Relaxed structures: PdS2

Biaxial strain was applied to PdS2 in the (001) plane. Positive strain is tensile. The atoms and the rest of the lattice relaxed, so that the only stress is the imposed one.

PdS2 (Pbca), relaxed in PBE+D3(BJ) (VASP):
{"group": "Pbca", "cell": {"a": 5.51, "b": 5.576, "c": 7.119}, "sites": [["Pd", "4a", 0, 0, 0], ["S", "8c", 0.1046, 0.1093, 0.4138]]}

PdS2 (Pbca), -1% biaxial strain in the (001) plane, relaxed in PBE+D3(BJ) (VASP):
{"group": "Pbca", "cell": {"a": 5.455, "b": 5.52, "c": 7.261}, "sites": [["Pd", "4a", 0, 0, 0], ["S", "8c", 0.1034, 0.1087, 0.4126]]}

PdS2 (Pbca), +1% biaxial strain in the (001) plane, relaxed in PBE+D3(BJ) (VASP):
{"group": "Pbca", "cell": {"a": 5.565, "b": 5.632, "c": 6.918}, "sites": [["Pd", "4a", 0, 0, 0], ["S", "8c", 0.1048, 0.109, 0.414]]}

PdS2 (Pbca), +2% biaxial strain in the (001) plane, relaxed in PBE+D3(BJ) (VASP):
{"group": "Pbca", "cell": {"a": 5.62, "b": 5.687, "c": 6.69}, "sites": [["Pd", "4a", 0, 0, 0], ["S", "8c", 0.1043, 0.1079, 0.4128]]}

PdS2 (Pbca), +2% biaxial strain in the (001) plane, other dimensions held, relaxed in PBE+D3(BJ) (VASP):
{"group": "Pbca", "cell": {"a": 5.62, "b": 5.687, "c": 7.117}, "sites": [["Pd", "4a", 0, 0, 0], ["S", "8c", 0.1065, 0.1104, 0.4189]]}
